NaVTiO4 (Pnma)

The starting structure is that of NaFeTiO4 (Pnma), with Fe replaced by V.

Method
VASP relaxed the atoms and the lattice in PBE+U, with PBE PAW potentials (O, Na_pv, Ti_pv, V_pv), a 520 eV cutoff, Gaussian smearing of 0.05 eV, U = 3.25 eV on V d and 3×8×2 k-points along the computed cell's own vectors. r2SCAN was run once at that geometry, with no U, from the same starting spins. The spins are collinear and spin–orbit coupling is left out, so no moment has an orbital part. An atom's moment is the part within a sphere round it, so the atoms' moments needn't add up to the cell's. In a test, such moments on V to Ni lay typically 0.2 to 0.4 μB from measured ordered moments. In a test, a search of spin orders like the one below ended with antiparallel spins for three in four known antiferromagnets, and with parallel ones for seven in eight ferromagnets.

Computing times, on virtual CPUs of a shared server
Method | k-points | Work | Runs | Total CPU time
PBE+U (VASP) | 3×8×2 | 1 cell of 28 atoms, relaxed | 5 | 5.3 h
r2SCAN (VASP) | 3×8×2 | 1 cell of 28 atoms, fixed geometry | 1 | 2 h
A total includes any relaxation, mostly from another method's geometry, and further runs for band edges, spin states, other properties or references, whose cells and meshes can differ.

The PBE+U formation energy is against the pure elements, each relaxed by the same method but with no U on V. It includes the fitted corrections of Wang et al. (2021) that the Materials Project uses: −0.687 eV for each O and −1.700 eV for each V. In a test on known compounds, such values lay typically 0.05 eV per atom from measured enthalpies, and over 0.18 in one case of ten. It doesn't show whether the crystal is stable against other compounds.

Results
Net spin moment of the 28-atom cell: PBE+U gives 8.00 μB, r2SCAN gives 8.00 μB
Formation energy: PBE+U gives −2.864 eV/atom
Volume: PBE+U gives 11.57 Å³ per atom

In PBE+U the state given has parallel spins, and a gap at the computed k-points. Its spins started with sizes of 0.6 μB on Ti and 3 μB on V. The crystal was first relaxed from a start with parallel spins, and two other patterns of signs were then tried at that geometry. The first state is the one given. The nearest other had antiparallel spins that cancel, and lay within 1 meV per atom of V of it, above or below. So small a difference leaves the true order open. The relaxation kept the symmetry of the atoms and their starting spins. Any distortions of under 0.02 Å were then averaged out.

Structure
The crystal is orthorhombic, Pnma (No. 62), with a = 9.430 Å, b = 3.028 Å, c = 11.351 Å. These and the sites are of the conventional cell, and the computed one has 28 atoms.

Element | Site | Position | Spin moment in PBE+U (μB) | Spin moment in r2SCAN (μB)
O | 4c | 0.1190, 3/4, 0.1992 | −0.02 | −0.02
O | 4c | 0.1280, 1/4, 0.4117 | 0.00 | 0.00
O | 4c | 0.1083, 1/4, 0.9587 | 0.00 | 0.00
O | 4c | 0.3494, 1/4, 0.2692 | −0.01 | −0.01
Na | 4c | 0.0992, 1/4, 0.6137 | 0.00 | 0.00
Ti | 4c | 0.2272, 3/4, 0.3411 | 0.06 | 0.11
V | 4c | 0.0138, 1/4, 0.1195 | 1.87 | 1.80